Relaxed structures: Sr2ZrTaO6

One point defect at a time was put into Sr2ZrTaO6: O vacancy (site 1 of 3); O vacancy (site 3 of 3). The perfect cell has 30 atoms. Its lattice was held, and the atoms relaxed.

Sr2ZrTaO6 (P-1), relaxed in r2SCAN:
{"group": "P-1", "cell": {"a": 5.745, "b": 5.749, "c": 5.755, "alpha": 119.56, "beta": 90.37, "gamma": 119.88}, "sites": [["O", "2i", 0.2209, 0.999, 0.7095], ["O", "2i", 0.2592, 0.9413, 0.1942], ["O", "2i", 0.2865, 0.5113, 0.2878], ["Sr", "2i", 0.2498, 0.4948, 0.7438], ["Ta", "1f", 0.5, 0, 0.5], ["Zr", "1a", 0, 0, 0]]}

Sr2ZrTaO6 (P-1), relaxed in PBEsol:
{"group": "P-1", "cell": {"a": 5.716, "b": 5.721, "c": 5.729, "alpha": 119.53, "beta": 90.41, "gamma": 119.85}, "sites": [["O", "2i", 0.2182, 0.9989, 0.7076], ["O", "2i", 0.2589, 0.9376, 0.1902], ["O", "2i", 0.2884, 0.5106, 0.2898], ["Sr", "2i", 0.2498, 0.4937, 0.7425], ["Ta", "1f", 0.5, 0, 0.5], ["Zr", "1a", 0, 0, 0]]}

A neutral O vacancy (site 1 of 3) in Sr2ZrTaO6 (P-1), 30-atom cell, relaxed in r2SCAN:
29
Lattice="-2.9027 2.9047 4.0829 -5.7076 -5.7549 0.0046 0.0276 -5.7201 8.156" pbc="T T T"
O -1.467 -1.448 0.334
O -3.077 -3.088 1.993
O -5.46 -5.495 2.084
O -1.384 -1.373 3.74
O -4.245 -7.065 4.11
Ta -5.82 -5.613 4.075
Zr -8.507 -2.932 4.098
Zr -2.86 -2.839 4.093
O -4.274 -1.32 4.091
Ta -5.736 0.025 4.075
O -4.413 -4.236 4.428
Sr -5.68 -8.585 6.136
O -5.979 -5.971 6.088
Sr -2.855 -5.733 6.088
Sr -5.746 -2.816 6.204
O -2.623 -2.612 6.178
Sr -2.888 0.045 6.182
O -4.198 -4.302 7.819
O -4.286 -7.243 8.136
Zr -5.743 -5.691 8.143
O -1.364 -4.202 8.151
Ta -2.845 -2.858 8.175
O -4.336 -1.482 8.176
O -7.235 -7.135 8.506
Sr -5.678 -8.597 10.127
Sr -2.843 -5.719 10.142
O -3.107 -3.091 10.14
O -5.485 -5.467 10.247
O -7.037 -7.166 11.899

A neutral O vacancy (site 1 of 3) in Sr2ZrTaO6 (P-1), 30-atom cell, relaxed in PBEsol:
29
Lattice="-2.8885 2.8931 4.065 -5.6771 -5.7267 0.0027 0.0303 -5.6924 8.1187" pbc="T T T"
O -1.507 -1.389 0.328
O -3.069 -3.073 1.987
Sr -2.878 -0.023 2.025
O -5.439 -5.46 2.082
O -1.327 -1.425 3.724
O -4.19 -6.982 4.114
Ta -5.734 -5.641 4.066
Zr -8.514 -2.869 4.067
Zr -2.843 -2.839 4.074
O -4.205 -1.267 4.078
O -4.399 -4.196 4.416
O -5.987 -5.885 6.038
Sr -5.657 -8.533 6.107
Sr -2.81 -5.707 6.067
O -2.61 -2.587 6.147
Sr -2.91 0.013 6.104
Sr -5.71 -2.812 6.153
O -4.144 -4.312 7.783
O -4.312 -7.239 8.067
Zr -5.706 -5.665 8.114
O -1.304 -4.147 8.089
Ta -2.831 -2.838 8.131
O -4.346 -1.515 8.159
O -7.224 -7.062 8.467
Sr -5.663 -8.547 10.095
O -3.04 -3.103 10.116
O -5.446 -5.444 10.19
O -6.976 -7.16 11.843
Ta -5.69 -5.662 12.174

A neutral O vacancy (site 3 of 3) in Sr2ZrTaO6 (P-1), 30-atom cell, relaxed in r2SCAN:
29
Lattice="-2.9027 2.9047 4.0829 -5.7076 -5.7549 0.0046 0.0276 -5.7201 8.156" pbc="T T T"
Ta -2.871 -2.879 0.019
Zr -5.71 -5.773 0.143
O -2.932 -2.958 2
Ta -5.729 -5.737 3.916
O -1.162 -1.623 3.929
O -6.929 -1.616 4.048
O -4.044 -6.902 4.068
O -7.378 -4.565 4.089
O -4.573 -4.11 4.1
Zr -2.861 -2.874 4.069
O -4.129 -1.165 4.081
Sr -5.714 -8.57 6.119
O -5.779 -5.83 6.059
Sr -2.849 -5.76 6.118
Sr -5.7 -2.887 6.114
Sr -2.833 -0.033 6.097
O -2.788 -2.784 6.169
Zr -5.735 -5.701 8.13
O -4.023 -4.477 8.069
O -4.473 -7.421 8.165
O -1.22 -3.989 8.177
Ta -2.858 -2.846 8.194
O -4.506 -1.667 8.172
O -7.422 -6.951 8.27
O -1.68 -6.964 8.286
Sr -5.74 -8.543 10.215
Sr -2.91 -5.656 10.227
O -2.959 -2.904 10.187
O -5.679 -5.62 10.254

A neutral O vacancy (site 3 of 3) in Sr2ZrTaO6 (P-1), 30-atom cell, relaxed in PBEsol:
29
Lattice="-2.8885 2.8931 4.065 -5.6771 -5.7267 0.0027 0.0303 -5.6924 8.1187" pbc="T T T"
Zr -5.686 -5.734 0.07
O -2.956 -2.988 1.991
Sr -5.681 -2.817 2.051
O -1.153 -1.626 3.894
O -4.043 -6.861 3.982
Ta -5.689 -5.714 3.977
O -6.898 -1.606 3.962
O -7.332 -4.548 4.058
Zr -2.84 -2.853 4.061
O -4.101 -1.155 4.058
O -4.542 -4.084 4.154
O -5.767 -5.852 6.018
Sr -5.689 -8.548 6.111
Sr -2.834 -5.73 6.075
Sr -5.671 -2.802 6.084
O -2.724 -2.75 6.147
Sr -2.831 -0.012 6.081
O -4.003 -4.458 7.99
Ta -2.82 -8.552 8.125
O -4.456 -7.38 8.135
Zr -5.699 -5.679 8.098
O -4.489 -1.661 8.125
O -1.205 -3.994 8.196
Ta -2.848 -2.828 8.151
O -7.38 -6.913 8.272
O -1.664 -6.925 8.281
Sr -2.876 -5.634 10.164
O -5.63 -5.532 10.193
O -2.999 -2.909 10.154
